Relaxed structures: AgCuS

One point defect at a time was put into AgCuS: Ag vacancy; Cu-on-Ag antisite. The perfect cell has 24 atoms. Its lattice was held, and the atoms relaxed.

AgCuS (Cmcm), relaxed in GAM (VASP):
{"group": "Cmcm", "cell": {"a": 4.074, "b": 6.921, "c": 9.03}, "sites": [["Ag", "4a", 0, 0, 0], ["Cu", "4c", 0, 0.4965, 0.75], ["S", "4c", 0, 0.1491, 0.75]]}

AgCuS (Cmcm), relaxed in r2SCAN+rVV10 (our DFT code):
{"group": "Cmcm", "cell": {"a": 3.93, "b": 6.714, "c": 8.069}, "sites": [["Ag", "4a", 0, 0, 0], ["Cu", "4c", 0, 0.4548, 0.25], ["S", "4c", 0, 0.2071, 0.75]]}

A neutral Ag vacancy in AgCuS (Cmcm), 24-atom cell, relaxed in r2SCAN (our DFT code):
{"group": "C2/m", "cell": {"a": 13.528, "b": 7.863, "c": 10.684, "beta": 129.28}, "sites": [["Ag", "2b", 0, 0.5, 0], ["Ag", "4e", 0.25, 0.25, 0], ["Ag", "4h", 0, 0.259, 0.5], ["Ag", "4i", 0.2346, 0.5, 0.4971], ["Cu", "4i", 0.1132, 0, 0.746], ["Cu", "4i", 0.1185, 0.5, 0.7508], ["Cu", "8j", 0.136, 0.2474, 0.2493], ["S", "4i", 0.2104, 0, 0.2375], ["S", "4i", 0.219, 0.5, 0.2541], ["S", "8j", 0.031, 0.2496, 0.7509]]}

A neutral Ag vacancy in AgCuS (Cmcm), 24-atom cell, relaxed in PBEsol (our DFT code):
{"group": "C2/m", "cell": {"a": 13.447, "b": 7.79, "c": 10.509, "beta": 129.77}, "sites": [["Ag", "2b", 0, 0.5, 0], ["Ag", "4e", 0.25, 0.25, 0], ["Ag", "4h", 0, 0.2599, 0.5], ["Ag", "4i", 0.2309, 0.5, 0.4955], ["Cu", "4i", 0.112, 0, 0.7443], ["Cu", "4i", 0.1172, 0.5, 0.7519], ["Cu", "8j", 0.138, 0.2472, 0.2509], ["S", "4i", 0.211, 0, 0.2354], ["S", "4i", 0.2203, 0.5, 0.255], ["S", "8j", 0.0294, 0.2489, 0.7509]]}

A neutral Ag vacancy in AgCuS (Cmcm), 24-atom cell, relaxed in GAM (VASP):
{"group": "C2/m", "cell": {"a": 13.842, "b": 8.148, "c": 11.377, "beta": 127.47}, "sites": [["Ag", "2b", 0, 0.5, 0], ["Ag", "4e", 0.25, 0.25, 0], ["Ag", "4h", 0, 0.2667, 0.5], ["Ag", "4i", 0.2296, 0.5, 0.4913], ["Cu", "4i", 0.1347, 0, 0.7499], ["Cu", "4i", 0.1415, 0.5, 0.7492], ["Cu", "8j", 0.1141, 0.2451, 0.2474], ["S", "4i", 0.1941, 0.5, 0.2491], ["S", "4i", 0.1944, 0, 0.2521], ["S", "8j", 0.0546, 0.2493, 0.751]]}

A neutral Ag vacancy in AgCuS (Cmcm), 24-atom cell, relaxed in r2SCAN+rVV10 (our DFT code):
{"group": "C2/m", "cell": {"a": 13.428, "b": 7.86, "c": 10.497, "beta": 129.76}, "sites": [["Ag", "2b", 0, 0.5, 0], ["Ag", "4e", 0.25, 0.25, 0], ["Ag", "4h", 0, 0.2597, 0.5], ["Ag", "4i", 0.2327, 0.5, 0.4978], ["Cu", "4i", 0.1062, 0, 0.7448], ["Cu", "4i", 0.1108, 0.5, 0.7518], ["Cu", "8j", 0.1426, 0.2468, 0.2477], ["S", "4i", 0.2147, 0, 0.2318], ["S", "4i", 0.226, 0.5, 0.2562], ["S", "8j", 0.0242, 0.2488, 0.751]]}

A neutral Cu-on-Ag antisite in AgCuS (Cmcm), 24-atom cell, relaxed in r2SCAN (our DFT code):
{"group": "C2/m", "cell": {"a": 13.528, "b": 7.863, "c": 10.684, "beta": 129.28}, "sites": [["Ag", "2b", 0, 0.5, 0], ["Ag", "4e", 0.25, 0.25, 0], ["Ag", "4h", 0, 0.2658, 0.5], ["Ag", "4i", 0.2467, 0, 0.487], ["Cu", "2a", 0, 0, 0], ["Cu", "4i", 0.1139, 0, 0.7469], ["Cu", "4i", 0.1203, 0.5, 0.7588], ["Cu", "8j", 0.1311, 0.2506, 0.2417], ["S", "4i", 0.2003, 0, 0.2209], ["S", "4i", 0.2209, 0.5, 0.2596], ["S", "8j", 0.0319, 0.2498, 0.7491]]}

A neutral Cu-on-Ag antisite in AgCuS (Cmcm), 24-atom cell, relaxed in PBEsol (our DFT code):
{"group": "C2/m", "cell": {"a": 13.447, "b": 7.79, "c": 10.509, "beta": 129.77}, "sites": [["Ag", "2b", 0, 0.5, 0], ["Ag", "4e", 0.25, 0.25, 0], ["Ag", "4h", 0, 0.2652, 0.5], ["Ag", "4i", 0.2491, 0.5, 0.5104], ["Cu", "2a", 0, 0, 0], ["Cu", "4i", 0.1131, 0, 0.7462], ["Cu", "4i", 0.1174, 0.5, 0.7584], ["Cu", "8j", 0.1327, 0.2495, 0.242], ["S", "4i", 0.2039, 0, 0.2223], ["S", "4i", 0.2221, 0.5, 0.2596], ["S", "8j", 0.03, 0.2487, 0.7494]]}

A neutral Cu-on-Ag antisite in AgCuS (Cmcm), 24-atom cell, relaxed in GAM (VASP):
{"group": "C2/m", "cell": {"a": 13.842, "b": 8.148, "c": 11.377, "beta": 127.47}, "sites": [["Ag", "2b", 0, 0.5, 0], ["Ag", "4e", 0.25, 0.25, 0], ["Ag", "4h", 0, 0.2739, 0.5], ["Ag", "4i", 0.2385, 0, 0.4826], ["Cu", "2a", 0, 0, 0], ["Cu", "4i", 0.1336, 0, 0.749], ["Cu", "4i", 0.1381, 0.5, 0.7589], ["Cu", "8j", 0.1129, 0.2517, 0.2424], ["S", "4i", 0.1774, 0, 0.2216], ["S", "4i", 0.1981, 0.5, 0.26], ["S", "8j", 0.0554, 0.2493, 0.7494]]}

A neutral Cu-on-Ag antisite in AgCuS (Cmcm), 24-atom cell, relaxed in r2SCAN+rVV10 (our DFT code):
{"group": "C2/m", "cell": {"a": 13.428, "b": 7.86, "c": 10.497, "beta": 129.76}, "sites": [["Ag", "2b", 0, 0.5, 0], ["Ag", "4e", 0.25, 0.25, 0], ["Ag", "4h", 0, 0.2656, 0.5], ["Ag", "4i", 0.2472, 0.5, 0.5104], ["Cu", "2a", 0, 0, 0], ["Cu", "4i", 0.107, 0, 0.7459], ["Cu", "4i", 0.1114, 0.5, 0.7588], ["Cu", "8j", 0.1385, 0.2496, 0.2413], ["S", "4i", 0.2069, 0, 0.219], ["S", "4i", 0.2275, 0.5, 0.2609], ["S", "8j", 0.0249, 0.2488, 0.7489]]}
